Relaxed structures: Al5PSb4

Biaxial strain was applied to Al5PSb4 in the (001) plane. Positive strain is tensile. Indices refer to the conventional cell of the ordered crystal (I-4). The atoms and the rest of the lattice relaxed, so that the only stress is the imposed one.

Al5PSb4 (I-4), relaxed in LAK (VASP):
{"group": "I-4", "cell": {"a": 9.648, "c": 6.106}, "sites": [["Al", "2d", 0, 0.5, 0.75], ["Al", "8g", 0.0918, 0.1852, 0.2744], ["P", "2b", 0, 0, 0.5], ["Sb", "8g", 0.1013, 0.7058, 0.0005]]}

Al5PSb4 (I-4), -2.4% biaxial strain in the (001) plane, relaxed in r2SCAN (VASP):
{"group": "I-4", "cell": {"a": 9.306, "c": 6.17}, "sites": [["Al", "2d", 0, 0.5, 0.75], ["Al", "8g", 0.0921, 0.1859, 0.2739], ["P", "2b", 0, 0, 0.5], ["Sb", "8g", 0.1009, 0.7064, 0.0007]]}

Al5PSb4 (I-4), -2.4% biaxial strain in the (001) plane, relaxed in PBEsol (VASP):
{"group": "I-4", "cell": {"a": 9.284, "c": 6.166}, "sites": [["Al", "2d", 0, 0.5, 0.75], ["Al", "8g", 0.0922, 0.186, 0.2745], ["P", "2b", 0, 0, 0.5], ["Sb", "8g", 0.1006, 0.7068, 0.0008]]}

Al5PSb4 (I-4), -2.4% biaxial strain in the (001) plane, relaxed in LAK (VASP):
{"group": "I-4", "cell": {"a": 9.417, "c": 6.231}, "sites": [["Al", "2d", 0, 0.5, 0.75], ["Al", "8g", 0.0917, 0.1853, 0.2745], ["P", "2b", 0, 0, 0.5], ["Sb", "8g", 0.1011, 0.7063, 0.0004]]}

Al5PSb4 (I-4), -1.2% biaxial strain in the (001) plane, relaxed in r2SCAN (VASP):
{"group": "I-4", "cell": {"a": 9.42, "c": 6.104}, "sites": [["Al", "2d", 0, 0.5, 0.75], ["Al", "8g", 0.0922, 0.1859, 0.2738], ["P", "2b", 0, 0, 0.5], ["Sb", "8g", 0.101, 0.7061, 0.0007]]}

Al5PSb4 (I-4), -1.2% biaxial strain in the (001) plane, relaxed in PBEsol (VASP):
{"group": "I-4", "cell": {"a": 9.399, "c": 6.096}, "sites": [["Al", "2d", 0, 0.5, 0.75], ["Al", "8g", 0.0922, 0.1859, 0.2744], ["P", "2b", 0, 0, 0.5], ["Sb", "8g", 0.1008, 0.7065, 0.0009]]}

Al5PSb4 (I-4), -1.2% biaxial strain in the (001) plane, relaxed in LAK (VASP):
{"group": "I-4", "cell": {"a": 9.532, "c": 6.169}, "sites": [["Al", "2d", 0, 0.5, 0.75], ["Al", "8g", 0.0918, 0.1853, 0.2745], ["P", "2b", 0, 0, 0.5], ["Sb", "8g", 0.1012, 0.706, 0.0005]]}

Al5PSb4 (I-4), +1.2% biaxial strain in the (001) plane, relaxed in r2SCAN (VASP):
{"group": "I-4", "cell": {"a": 9.649, "c": 5.966}, "sites": [["Al", "2d", 0, 0.5, 0.75], ["Al", "8g", 0.0923, 0.1858, 0.2737], ["P", "2b", 0, 0, 0.5], ["Sb", "8g", 0.1011, 0.7055, 0.0009]]}

Al5PSb4 (I-4), +1.2% biaxial strain in the (001) plane, relaxed in PBEsol (VASP):
{"group": "I-4", "cell": {"a": 9.627, "c": 5.949}, "sites": [["Al", "2d", 0, 0.5, 0.75], ["Al", "8g", 0.0924, 0.1858, 0.2742], ["P", "2b", 0, 0, 0.5], ["Sb", "8g", 0.101, 0.7058, 0.0011]]}

Al5PSb4 (I-4), +1.2% biaxial strain in the (001) plane, relaxed in LAK (VASP):
{"group": "I-4", "cell": {"a": 9.764, "c": 6.043}, "sites": [["Al", "2d", 0, 0.5, 0.75], ["Al", "8g", 0.0919, 0.1852, 0.2743], ["P", "2b", 0, 0, 0.5], ["Sb", "8g", 0.1013, 0.7055, 0.0006]]}

Al5PSb4 (I-4), +2.4% biaxial strain in the (001) plane, relaxed in r2SCAN (VASP):
{"group": "I-4", "cell": {"a": 9.763, "c": 5.895}, "sites": [["Al", "2d", 0, 0.5, 0.75], ["Al", "8g", 0.0924, 0.1857, 0.2736], ["P", "2b", 0, 0, 0.5], ["Sb", "8g", 0.1012, 0.7053, 0.001]]}

Al5PSb4 (I-4), +2.4% biaxial strain in the (001) plane, relaxed in PBEsol (VASP):
{"group": "I-4", "cell": {"a": 9.741, "c": 5.873}, "sites": [["Al", "2d", 0, 0.5, 0.75], ["Al", "8g", 0.0924, 0.1857, 0.2741], ["P", "2b", 0, 0, 0.5], ["Sb", "8g", 0.1011, 0.7055, 0.0012]]}

Al5PSb4 (I-4), +2.4% biaxial strain in the (001) plane, relaxed in LAK (VASP):
{"group": "I-4", "cell": {"a": 9.88, "c": 5.979}, "sites": [["Al", "2d", 0, 0.5, 0.75], ["Al", "8g", 0.092, 0.1851, 0.2741], ["P", "2b", 0, 0, 0.5], ["Sb", "8g", 0.1014, 0.7052, 0.0006]]}

Al5PSb4 (I-4), +2.4% biaxial strain in the (001) plane, other dimensions held, relaxed in r2SCAN (VASP):
{"group": "I-4", "cell": {"a": 9.763, "c": 6.036}, "sites": [["Al", "2d", 0, 0.5, 0.75], ["Al", "8g", 0.0924, 0.1858, 0.2732], ["P", "2b", 0, 0, 0.5], ["Sb", "8g", 0.1012, 0.7053, 0.0006]]}

Al5PSb4 (I-4), +2.4% biaxial strain in the (001) plane, other dimensions held, relaxed in PBEsol (VASP):
{"group": "I-4", "cell": {"a": 9.741, "c": 6.023}, "sites": [["Al", "2d", 0, 0.5, 0.75], ["Al", "8g", 0.0924, 0.1858, 0.2737], ["P", "2b", 0, 0, 0.5], ["Sb", "8g", 0.1012, 0.7056, 0.0008]]}

Al5PSb4 (I-4), +2.4% biaxial strain in the (001) plane, other dimensions held, relaxed in LAK (VASP):
{"group": "I-4", "cell": {"a": 9.88, "c": 6.107}, "sites": [["Al", "2d", 0, 0.5, 0.75], ["Al", "8g", 0.0919, 0.1851, 0.2739], ["P", "2b", 0, 0, 0.5], ["Sb", "8g", 0.1014, 0.7054, 0.0003]]}
